Relaxed structures: WAlO4

In WAlO4, one Al atom in 8 was replaced by Fe, Co or As. All runs used one cell of 48 atoms, in which the atoms and the lattice relaxed.

Fe substituting for Al in WAlO4 (C2/m), 1 in 8, spin-polarized, relaxed in r2SCAN (doubtful: the cells may differ in a second way, such as a distortion that only some of them made, so their differences needn't come from the stated change):
{"group": "C2/m", "cell": {"a": 9.191, "b": 11.416, "c": 9.192, "beta": 92.85}, "sites": [["Al", "2b", 0, 0.5, 0], ["Al", "2c", 0, 0, 0.5], ["Al", "2d", 0, 0.5, 0.5], ["Al", "4g", 0, 0.2525, 0], ["Al", "4h", 0, 0.2493, 0.5], ["Fe", "2a", 0, 0, 0], ["O", "4i", 0.1373, 0.5, 0.3629], ["O", "4i", 0.1383, 0, 0.3606], ["O", "4i", 0.1393, 0.5, 0.8617], ["O", "4i", 0.1431, 0, 0.8566], ["O", "8j", 0.0987, 0.3759, 0.0999], ["O", "8j", 0.0989, 0.3744, 0.599], ["O", "8j", 0.0996, 0.1243, 0.5983], ["O", "8j", 0.102, 0.1321, 0.1018], ["O", "8j", 0.1501, 0.2491, 0.8475], ["O", "8j", 0.1504, 0.2499, 0.3519], ["W", "8j", 0.2482, 0.3832, 0.2526], ["W", "8j", 0.2491, 0.3842, 0.7491]]}

Fe substituting for Al in WAlO4 (C2/m), 1 in 8, spin-polarized, relaxed in PBEsol (doubtful):
{"group": "C2/m", "cell": {"a": 9.165, "b": 11.421, "c": 9.165, "beta": 92.47}, "sites": [["Al", "2b", 0, 0.5, 0], ["Al", "2c", 0, 0, 0.5], ["Al", "2d", 0, 0.5, 0.5], ["Al", "4g", 0, 0.2524, 0], ["Al", "4h", 0, 0.25, 0.5], ["Fe", "2a", 0, 0, 0], ["O", "4i", 0.1391, 0.5, 0.8607], ["O", "4i", 0.1392, 0, 0.361], ["O", "4i", 0.1398, 0, 0.8592], ["O", "4i", 0.1405, 0.5, 0.3606], ["O", "8j", 0.0983, 0.1248, 0.599], ["O", "8j", 0.0989, 0.3746, 0.5996], ["O", "8j", 0.0998, 0.3757, 0.099], ["O", "8j", 0.1023, 0.1316, 0.1015], ["O", "8j", 0.1486, 0.2489, 0.8487], ["O", "8j", 0.1513, 0.2512, 0.3514], ["W", "8j", 0.2489, 0.1177, 0.7499], ["W", "8j", 0.2499, 0.1161, 0.2503]]}

Fe substituting for Al in WAlO4 (C2/m), 1 in 8, spin-polarized, relaxed in HSE06 (doubtful):
{"group": "C2/m", "cell": {"a": 9.148, "b": 11.421, "c": 9.148, "beta": 92.67}, "sites": [["Al", "2b", 0, 0.5, 0], ["Al", "2c", 0, 0, 0.5], ["Al", "2d", 0, 0.5, 0.5], ["Al", "4g", 0, 0.2529, 0], ["Al", "4h", 0, 0.2503, 0.5], ["Fe", "2a", 0, 0, 0], ["O", "4i", 0.1392, 0, 0.3606], ["O", "4i", 0.1395, 0.5, 0.8606], ["O", "4i", 0.1404, 0.5, 0.3607], ["O", "4i", 0.1415, 0, 0.8574], ["O", "8j", 0.0986, 0.1244, 0.5988], ["O", "8j", 0.099, 0.3748, 0.5996], ["O", "8j", 0.0997, 0.3763, 0.0993], ["O", "8j", 0.1032, 0.1335, 0.1024], ["O", "8j", 0.1495, 0.2488, 0.8469], ["O", "8j", 0.1524, 0.2513, 0.3511], ["W", "8j", 0.2494, 0.1175, 0.7491], ["W", "8j", 0.2497, 0.1154, 0.25]]}

Co substituting for Al in WAlO4 (C2/m), 1 in 8, relaxed in r2SCAN (doubtful: the cells may differ in a second way, such as a distortion that only some of them made, so their differences needn't come from the stated change):
{"group": "C2/m", "cell": {"a": 9.15, "b": 11.389, "c": 9.149, "beta": 92.64}, "sites": [["Al", "2b", 0, 0.5, 0], ["Al", "2c", 0, 0, 0.5], ["Al", "2d", 0, 0.5, 0.5], ["Al", "4g", 0, 0.2497, 0], ["Al", "4h", 0, 0.2501, 0.5], ["Co", "2a", 0, 0, 0], ["O", "4i", 0.1382, 0, 0.3615], ["O", "4i", 0.1388, 0.5, 0.8617], ["O", "4i", 0.1394, 0.5, 0.3607], ["O", "4i", 0.1395, 0, 0.8605], ["O", "8j", 0.0989, 0.3747, 0.0992], ["O", "8j", 0.0991, 0.1256, 0.0992], ["O", "8j", 0.0992, 0.3752, 0.5992], ["O", "8j", 0.0992, 0.1253, 0.599], ["O", "8j", 0.1501, 0.25, 0.3497], ["O", "8j", 0.1503, 0.2499, 0.85], ["W", "8j", 0.2493, 0.1164, 0.7508], ["W", "8j", 0.2498, 0.1157, 0.2502]]}

Co substituting for Al in WAlO4 (C2/m), 1 in 8, relaxed in PBEsol (doubtful: the cells may differ in a second way, such as a distortion that only some of them made, so their differences needn't come from the stated change):
{"group": "C2/m", "cell": {"a": 9.155, "b": 11.378, "c": 9.154, "beta": 92.55}, "sites": [["Al", "2b", 0, 0.5, 0], ["Al", "2c", 0, 0, 0.5], ["Al", "2d", 0, 0.5, 0.5], ["Al", "4g", 0, 0.2494, 0], ["Al", "4h", 0, 0.2502, 0.5], ["Co", "2a", 0, 0, 0], ["O", "4i", 0.1386, 0, 0.3614], ["O", "4i", 0.139, 0.5, 0.8613], ["O", "4i", 0.1396, 0, 0.8606], ["O", "4i", 0.1401, 0.5, 0.36], ["O", "8j", 0.0989, 0.1246, 0.0991], ["O", "8j", 0.0991, 0.3744, 0.0992], ["O", "8j", 0.0992, 0.1255, 0.5993], ["O", "8j", 0.0993, 0.3753, 0.5994], ["O", "8j", 0.15, 0.2501, 0.3495], ["O", "8j", 0.1502, 0.2499, 0.8504], ["W", "8j", 0.2489, 0.1168, 0.7512], ["W", "8j", 0.2496, 0.116, 0.2501]]}

Co substituting for Al in WAlO4 (C2/m), 1 in 8, relaxed in HSE06 (doubtful: the cells may differ in a second way, such as a distortion that only some of them made, so their differences needn't come from the stated change):
{"group": "C2/m", "cell": {"a": 9.136, "b": 11.36, "c": 9.135, "beta": 92.72}, "sites": [["Al", "2b", 0, 0.5, 0], ["Al", "2c", 0, 0, 0.5], ["Al", "2d", 0, 0.5, 0.5], ["Al", "4g", 0, 0.2496, 0], ["Al", "4h", 0, 0.25, 0.5], ["Co", "2a", 0, 0, 0], ["O", "4i", 0.1388, 0, 0.3609], ["O", "4i", 0.1392, 0.5, 0.8611], ["O", "4i", 0.1397, 0.5, 0.3603], ["O", "4i", 0.1397, 0, 0.8604], ["O", "8j", 0.0992, 0.3748, 0.0993], ["O", "8j", 0.0992, 0.1253, 0.0993], ["O", "8j", 0.0994, 0.3753, 0.5994], ["O", "8j", 0.0994, 0.1251, 0.5993], ["O", "8j", 0.1509, 0.25, 0.3488], ["O", "8j", 0.1511, 0.25, 0.8492], ["W", "8j", 0.2494, 0.116, 0.7507], ["W", "8j", 0.2498, 0.1156, 0.2501]]}

As substituting for Al in WAlO4 (C2/m), 1 in 8, relaxed in r2SCAN (doubtful: the cells may differ in a second way, such as a distortion that only some of them made, so their differences needn't come from the stated change):
48
Lattice="-0.2003 5.7394 4.5964 -0.2003 -5.7394 4.5964 9.2062 0 -0.0325" pbc="T T T"
O 3.733 0 0.839
O 8.266 0 0.902
O 1.293 -1.591 1.342
O 1.293 1.591 1.342
O 5.941 -1.431 1.357
O 5.941 1.431 1.357
Al 6.805 -2.861 2.274
As 2.202 0 2.293
Al 6.805 0 2.273
Al 6.805 2.861 2.274
O 3.107 -1.586 3.238
O 7.669 -1.43 3.19
O 7.669 1.43 3.19
O 3.107 1.586 3.238
O 0.843 -2.86 3.563
O 5.497 -2.863 3.557
O 5.343 0 3.646
O 0.843 2.86 3.563
O 5.497 2.863 3.557
O 0.674 0 3.741
W 8.981 -4.201 4.546
W 8.981 4.201 4.546
W 4.434 -4.185 4.563
W 8.974 -1.555 4.581
W 4.428 -1.538 4.599
W 4.428 1.538 4.599
W 8.974 1.555 4.581
W 4.434 4.185 4.563
O 3.44 0 5.476
O 8.025 0 5.496
O 3.36 -2.879 5.613
O 7.911 -2.875 5.585
O 3.36 2.879 5.613
O 7.911 2.875 5.585
O 1.116 -1.411 5.981
O 5.737 -1.443 5.972
O 1.116 1.411 5.981
O 5.737 1.443 5.972
Al 2.001 -2.804 6.886
Al 2.001 0 6.887
Al 6.605 0 6.871
Al 2.001 2.804 6.886
O 2.886 -1.412 7.792
O 7.471 -1.444 7.768
O 2.886 1.412 7.792
O 7.471 1.444 7.768
O 5.184 0 8.244
O 0.562 0 8.298

As substituting for Al in WAlO4 (C2/m), 1 in 8, relaxed in PBEsol (doubtful: the cells may differ in a second way, such as a distortion that only some of them made, so their differences needn't come from the stated change):
48
Lattice="-0.1972 5.7335 4.5997 -0.1972 -5.7335 4.5997 9.2126 0 -0.0261" pbc="T T T"
O 3.734 0 0.842
O 8.271 0 0.907
O 1.295 -1.582 1.343
O 1.295 1.582 1.343
O 5.944 -1.428 1.361
O 5.944 1.428 1.361
Al 6.811 -2.857 2.28
As 2.204 0 2.294
Al 6.811 0 2.28
Al 6.811 2.857 2.28
O 3.113 -1.581 3.244
O 7.678 -1.428 3.2
O 7.678 1.428 3.2
O 3.113 1.581 3.244
O 0.843 -2.858 3.568
O 5.501 -2.859 3.568
O 0.843 2.858 3.568
O 5.501 2.859 3.568
O 0.676 0 3.744
O 5.351 0 3.653
W 4.44 -4.182 4.57
W 8.991 -4.201 4.554
W 8.984 -1.552 4.591
W 4.434 -1.532 4.606
W 4.434 1.532 4.606
W 8.984 1.552 4.591
W 4.44 4.182 4.57
W 8.991 4.201 4.554
O 3.445 0 5.485
O 8.036 0 5.504
O 3.368 -2.876 5.618
O 7.923 -2.874 5.592
O 3.368 2.876 5.618
O 7.923 2.874 5.592
O 1.119 -1.411 5.984
O 5.744 -1.44 5.979
O 1.119 1.411 5.984
O 5.744 1.44 5.979
Al 2.007 -2.803 6.893
Al 2.007 0 6.893
Al 6.614 0 6.88
Al 2.007 2.803 6.893
O 2.896 -1.411 7.802
O 7.483 -1.441 7.78
O 2.896 1.411 7.802
O 7.483 1.441 7.78
O 0.569 0 8.301
O 5.191 0 8.256
